Relaxed structures: Te

Biaxial strain was applied to pure Te in the (10-10) plane. Positive strain is tensile. The atoms and the rest of the lattice relaxed, so that the only stress is the imposed one.

Te (P3121), -0.5% biaxial strain in the (10-10) plane, relaxed in PBE+D3(BJ) (GPAW):
{"group": "C2", "cell": {"a": 7.479, "b": 4.271, "c": 5.933, "beta": 90.28}, "sites": [["Te", "2a", 0, 0.2872, 0], ["Te", "4c", 0.1429, 0.8564, 0.6667]]}

Te (P3121), -1% biaxial strain in the (10-10) plane, relaxed in PBE+D3(BJ) (GPAW):
{"group": "C2", "cell": {"a": 7.525, "b": 4.25, "c": 5.904, "beta": 90.57}, "sites": [["Te", "2a", 0, 0.2886, 0], ["Te", "4c", 0.1431, 0.8557, 0.6668]]}

Te (P3121), -1.5% biaxial strain in the (10-10) plane, relaxed in PBE+D3(BJ) (GPAW):
{"group": "C2", "cell": {"a": 7.575, "b": 4.228, "c": 5.874, "beta": 90.86}, "sites": [["Te", "2a", 0, 0.2901, 0], ["Te", "4c", 0.1431, 0.8549, 0.6669]]}

Te (P3121), -1.5% biaxial strain in the (10-10) plane, other dimensions held, relaxed in PBE+D3(BJ) (GPAW):
{"group": "C2", "cell": {"a": 7.435, "b": 4.228, "c": 5.874, "beta": 90.0}, "sites": [["Te", "2a", 0, 0.2931, 0], ["Te", "4c", 0.1447, 0.8534, 0.6662]]}
